Monoclinic Ir2RhAl4 from first principles

This crystal was modelled from Ir3Al4 (R-3m) by replacing 33.3% of the Ir by Rh in an ordered pattern.

The geometry is from r2SCAN (VASP, 450 eV cutoff) under symmetry constraints. Values from PBEsol (GPAW), the machine-learned potential PET-MAD-S 1.6 and BEEF-vdW (VASP) follow a separate relaxation.

Computing times, on virtual CPUs of a shared Intel Xeon server
Method | k-points | One run
r2SCAN (VASP) | 8×5×5 | not given
PBEsol (GPAW) | 8×5×5 | 2.7 min on 8 CPUs
BEEF-vdW (VASP) | 8×5×5 | not given
PET-MAD-S 1.6 | n/a | under 1 s on 1 CPU
PBEsol+DMFT (w2dynamics) | 8×6×6 | not given
One run is the wall time to compute the 14-atom cell from scratch, at fixed geometry with those k-points, plus any analysis of its bands, orbitals and charges, which differs between methods. DMFT's k-points and times are for primitive cells, which can have fewer atoms, and one run covers its bands and all the iterations of its loop.

BEEF-vdW is a GGA with nonlocal correlation for dispersion forces, fitted with surface chemistry in mind. The density of states is a broadened average over interpolated bands, and can be 20% or more from the value at the Fermi level itself.

The crystal is monoclinic (P2/m). Its primitive cell in fractional coordinates:
a, b, c = 4.204, 7.161, 7.288 Å; α, β, γ = 109.82°, 90°, 90°
Al 0 0.3878 0.1317
Al 0.5 0.3876 0.626
Al 0 0.6122 0.8683
Al 0.5 0.6124 0.374
Al 0.5 0.1471 0.8813
Al 0 0.1477 0.3833
Al 0.5 0.8529 0.1187
Al 0 0.8523 0.6167
Ir 0 0 0
Ir 0.5 0 0.5
Ir 0.5 0.756 0.7529
Ir 0.5 0.244 0.2471
Rh 0 0.7583 0.2521
Rh 0 0.2417 0.7479

At 0 K, PET-MAD-S 1.6 finds no imaginary vibration in a supercell of 28 atoms. Its r2SCAN energy of mixing from Ir3Al4 and Rh3Al4 in the R-3m structure is +8 meV/atom.

Method | Formation energy (eV/atom) | Volume per atom (Å³) | Bulk modulus (GPa) | Density of states within 0.4 eV of E_F (states/eV per atom)
r2SCAN | −0.952 | 14.74 | n/a | 0.37
PBEsol | −0.822 | 14.74 | n/a | 0.39
PET-MAD-S 1.6 | −0.917 | 14.78 | 167 | n/a
BEEF-vdW | −0.844 | 15.14 | n/a | 0.41

It has no band gap in r2SCAN, and the states at the Fermi level are mainly Ir d and Rh d. Dynamical mean-field theory (PBEsol+DMFT in w2dynamics; U = 4.5 eV and J = 0.67 eV on Rh d) describes the paramagnet at 600 K. Such results depend on U and J. The paramagnet is a Fermi liquid. It has a mass enhancement of 1.0 and no large unscreened d moment.